Ba2Ga2BiSb (P3m1)

Ba2Ga2BiSb was modelled from BaGaBi (P3m1) by making a 1 + 1 superlattice of Bi and Sb (0001) planes (on the ordered crystal's own axes).

We optimised the atoms and lattice with plane-wave HSE06 in VASP, keeping the symmetry. For comparison we relaxed it with r2SCAN (VASP) and the machine-learned potential SevenNet-0+D3(BJ).

Computing times, on virtual CPUs of a shared Intel Xeon server
Method | k-points | One run
HSE06 (VASP) | 4×4×2 | not given
r2SCAN (VASP) | 6×6×3 | not given
GLLB-SC (GPAW) | 6×6×3 | 66 s on 2 CPUs
M05 (VASP) | 4×4×2 | not given
SevenNet-0+D3(BJ) | n/a | under 1 s on 1 CPU
One run is the wall time to compute the 6-atom cell from scratch, at fixed geometry with those k-points, plus any analysis of its bands, orbitals and charges, which differs between methods. Semilocal runs correct the energies, forces and stresses of HSE06 (VASP) for a coarse k-mesh, and a single run's time leaves them out.

Spin-orbit coupling is left out of the properties listed below, though the crystal holds Bi and Sb. The HSE06 k-mesh is coarse, which can put its gap about 0.05 eV off.

data_Ba2Ga2BiSb
_symmetry_space_group_name_H-M 'P3m1'
_symmetry_Int_Tables_number 156
_cell_length_a 4.644
_cell_length_b 4.644
_cell_length_c 10.656
_cell_angle_alpha 90
_cell_angle_beta 90
_cell_angle_gamma 120
loop_
_atom_site_label
_atom_site_fract_x
_atom_site_fract_y
_atom_site_fract_z
Ga1 0.6667 0.3333 0.1816
Ga2 0.6667 0.3333 0.6759
Ba1 0 0 0.0027
Ba2 0 0 0.495
Sb1 0.3333 0.6667 0.2783
Bi1 0.3333 0.6667 0.781

At 0 K, SevenNet-0+D3(BJ) finds no imaginary vibration in a supercell of 24 atoms.

Property | HSE06 | r2SCAN | SevenNet-0+D3(BJ)
Band gap (eV) | 0.43 | 0.30 | n/a
Formation energy (eV/atom) | −0.744 | −0.785 | −0.673
Volume per atom (Å³) | 33.18 | 33.22 | 32.29
Bulk modulus (GPa) | n/a | n/a | 32
Harmonic-mean electron mass (m_e) | n/a | 0.245 | n/a

In HSE06 the gap is indirect. M05 typically makes a semiconductor's gap 0.8 eV too wide. The hybrid M05 in the program VASP disagrees on the band gap, giving 0.93 eV. AK13 in the program VASP disagrees on the harmonic-mean electron mass, giving 0.337 m_e.